Computed properties of Mo4Ag (I4/m)

The starting structure is that of Mo (Im-3m), with 1/5 of the Mo replaced by Ag in one ordered arrangement.

We optimised the atoms and lattice with plane-wave r2SCAN, keeping the symmetry. For comparison we relaxed it with PBEsol.

Computing times, on virtual CPUs of a shared AMD EPYC server
Method | k-points | One run
r2SCAN | 13×13×13 | 1.9 min on 1 CPU
PBEsol | 13×13×13 | 60 s on 1 CPU
r2SCAN+SOC | 13×13×13 | 64 s on 4 CPUs
HSE06 | 11×11×11 | 51 s on 12 CPUs
HISS | 11×11×11 | 81 s on 12 CPUs
PBEsol+DMFT (w2dynamics) | 12×12×12 | not given
One run is the wall time to compute the 5-atom cell from scratch, at fixed geometry with those k-points, plus any analysis of its bands, orbitals and charges, which differs between methods. DMFT's k-points and times are for primitive cells, which can have fewer atoms, and one run covers its bands and all the iterations of its loop.

The plasma energy is the unscreened one, from the bands' slopes on the Fermi surface, which was sampled on a fine grid of its own, and not on the k-mesh. It is not the plasmon's energy, which is shifted by transitions between bands. Among metals that have been measured, Drude fits to optical data mostly come within 10% of such values for simple and noble metals. They are up to about 40% lower for transition metals and their compounds, and lower still for strongly correlated ones. The mean over directions is a root mean square. The resistivity is only the part that phonons cause in a perfect, ordered crystal, by the Boltzmann equation with harmonic phonons and no thermal expansion. In tests, half of 74 compounds measured 1.1 to 2 times r2SCAN's value, or 1.2 to 2.1 times PBEsol's, in part from their defects. A quarter measured more, carbides often several times as much, and a few about a third less than was computed. With a mean free path under about 3 nm a real metal's resistivity begins to saturate. That is left out, and may be why PBEsol puts titanium's and vanadium's about 25% high. Vanadium's is 60% high in r2SCAN, which makes its coupling too strong. The mean over directions is the inverse of the mean conductivity, and is near a polycrystal's value.

data_Mo4Ag
_symmetry_space_group_name_H-M 'I4/m'
_symmetry_Int_Tables_number 87
_cell_length_a 7.07
_cell_length_b 7.07
_cell_length_c 3.196
_cell_angle_alpha 90
_cell_angle_beta 90
_cell_angle_gamma 90
loop_
_atom_site_label
_atom_site_fract_x
_atom_site_fract_y
_atom_site_fract_z
Mo1 0.3864 0.1852 0
Ag1 0 0 0

Formation energy (eV/atom): r2SCAN gives 0.389, PBEsol gives 0.350
Volume per atom (Å³): r2SCAN gives 15.97, PBEsol gives 15.64
Resistivity from phonons at 300 K (mean over directions), in μΩ cm: r2SCAN gives 50.3, PBEsol gives 42.2
Drude plasma energy (mean over directions), in eV: r2SCAN gives 4.57, PBEsol gives 4.63

It has no band gap in r2SCAN, and the states at the Fermi level are mainly Mo d. It has none in HSE06 or HISS either. Dynamical mean-field theory (PBEsol+DMFT in w2dynamics; U = 3.2 eV and J = 0.53 eV on Mo d) describes the paramagnet at 600 K. Such results depend on U and J. The paramagnet is a Fermi liquid. It has a mass enhancement of 1.1 and no large unscreened d moment.

At 0 K, r2SCAN finds no imaginary vibration in a supercell of 320 atoms. In r2SCAN it is unstable against its elements.